RbTaOIBr3 (P1)

This crystal was derived from RbTaOBr4 (C2) by replacing 25% of the Br by I in an ordered pattern.

Method
r2SCAN+D3(BJ): meta-GGA DFT, gave the structure
HSE06+D3(BJ): hybrid DFT, relaxed for itself
rVV10: plane-wave DFT, relaxed for itself

Computing times, on virtual CPUs of a shared AMD EPYC server
Method | k-points | One run
r2SCAN+D3(BJ) | 7×7×3 | 2.1 min on 1 CPU
rVV10 | 7×7×3 | 83 s on 1 CPU
DD-RSH-CAM | 4×4×2 | 1.7 min on 1 CPU
HSE06+D3(BJ) | 4×4×2 | 96 s on 1 CPU
One run is the wall time to compute the 7-atom cell from scratch, at fixed geometry with those k-points, plus any analysis of its bands, orbitals and charges, which differs between methods. One run of DD-RSH-CAM leaves out the run for its permittivity. Semilocal runs correct the energies, forces and stresses of HSE06+D3(BJ) for a coarse k-mesh, and a single run's time leaves them out.

Spin-orbit coupling is left out of the properties listed below, though the crystal holds I. The formation energy's elemental references include the Br2 molecule and the I2 molecule. HSE06+D3(BJ): In tests on layered crystals, this functional made a layer's own lattice about 1% too small, and put the layers about 3% too close. The HSE06+D3(BJ) k-mesh is coarse, which can put its gap about 0.05 eV off.

Structure
The crystal is triclinic, P1 (No. 1), with a = 3.939 Å, b = 7.220 Å, c = 8.017 Å, α = 74.7°, β = 90.0°, γ = 74.2°. Its sites are O (0.995, 0.001, 0.504); I (0.650, 0.704, 0.337); Br (0.366, 0.275, 0.659), (0.637, 0.730, 0.793), (0.367, 0.270, 0.214); Rb (0.990, 0.020, 0.989); Ta (0.459, 0.000, 0.504).

Properties
Band gap (eV): r2SCAN+D3(BJ) gives 1.60, HSE06+D3(BJ) gives 2.25, rVV10 gives 1.22
Formation energy (eV/atom): r2SCAN+D3(BJ) gives −1.835, HSE06+D3(BJ) gives −1.767, rVV10 gives −1.770
Volume per atom (Å³): r2SCAN+D3(BJ) gives 30.14, HSE06+D3(BJ) gives 28.67, rVV10 gives 29.86
Bulk modulus (GPa): HSE06+D3(BJ) gives 18, rVV10 gives 18

In r2SCAN+D3(BJ) the gap is direct; the valence edge is mainly I p; the conduction edge is mainly Ta d. The hybrid DD-RSH-CAM in a DFT program disagrees on the band gap, giving 3.09 eV.

Stability
At 0 K, r2SCAN+D3(BJ) finds no imaginary vibration at the zone centre. Its r2SCAN+D3(BJ) energy of mixing from RbTaOBr4 and RbTaOI4 in the C2 structure is +7 meV/atom.